Crystal record: MgCdNi4Ga2 (Cmmm)

MgCdNi4Ga2 was built from MgPt2Ga (I4/mmm) by replacing 50% of the Mg by Cd in an ordered pattern, then replacing Pt by Ni.

Our DFT code relaxed the cell in r2SCAN, with our DFT code's soft PAW datasets, plane waves to 500 eV, Gaussian smearing of 0.1 eV. That geometry also served for the hybrid HSE06 (our DFT code). A copy was also relaxed with PBEsol (our DFT code).

Computing times, on virtual CPUs of a shared AMD EPYC server
Method | k-points | One run
r2SCAN (our DFT code) | 8×8×6 | 58 s on 1 CPU
r2SCAN (VASP) | 8×8×6 | not given
PBEsol (our DFT code) | 8×8×6 | 35 s on 1 CPU
r2SCAN+rVV10 (our DFT code) | 8×8×6 | 43 s on 1 CPU
HSE06 (our DFT code) | 7×7×5 | 79 s on 4 CPUs
HSE03 (our DFT code) | 7×7×5 | 96 s on 4 CPUs
PBEsol+DMFT (w2dynamics) | 8×8×6 | not given
One run is the wall time to compute the 8-atom cell from scratch, at fixed geometry with those k-points, plus any analysis of its bands, orbitals and charges, which differs between methods. DMFT's k-points and times are for primitive cells, which can have fewer atoms, and one run covers its bands and all the iterations of its loop.

The cell's proportions changed by 32% as it relaxed. To within 0.02 Å, the relaxed crystal has the higher symmetry P4/mmm. In a test of crystals so near a higher symmetry, about one in twenty had stopped over 1 meV per atom short of its minimum. The properties listed below are for a state with no moment on Ni. HSE06 tends to make a metal's bands too wide and its moments too large, so a GGA is often nearer to measurement. The density of states is a broadened average over interpolated bands, and can be 20% or more from the value at the Fermi level itself.

Property | r2SCAN | HSE06 | PBEsol
Formation energy (eV/atom) | −0.200 | n/a | −0.242
Volume per atom (Å³) | 12.93 | n/a | 12.82
Bulk modulus (GPa) | n/a | n/a | 146
Density of states at E_F (states/eV per atom) | 0.58 | 0.42 | 0.58

It has no band gap in r2SCAN, and the states at the Fermi level are mainly Ni d. It has none in HSE06 or HSE03 either. VdW-DF2 in the program VASP disagrees on the volume per atom, giving 14.56 Å³. Dynamical mean-field theory (PBEsol+DMFT in w2dynamics; U = 8.5 eV and J = 0.93 eV on Ni d) describes the paramagnet at 600 K. Such results depend on U and J. The paramagnet is a Fermi liquid. It has a mass enhancement of 1.3 and no large unscreened d moment.

At 0 K, PBEsol finds no imaginary vibration at the zone centre.

The crystal is orthorhombic (Cmmm). Its primitive cell in JSON:
{"lattice_angstrom": [[-2.0723, 2.0723, -2.9314], [2.0723, -2.0723, -2.9314], [-4.2571, -4.2571, 0.0]], "species": ["Cd", "Mg", "Ga", "Ga", "Ni", "Ni", "Ni", "Ni"], "fractional": [[0.0, 0.0, 0.0], [0.5, 0.5, 0.5], [0.5, 0.5, 0.0], [0.0, 0.0, 0.5], [0.0, 0.5, 0.7435], [0.5, 0.0, 0.2565], [0.5, 0.0, 0.7435], [0.0, 0.5, 0.2565]]}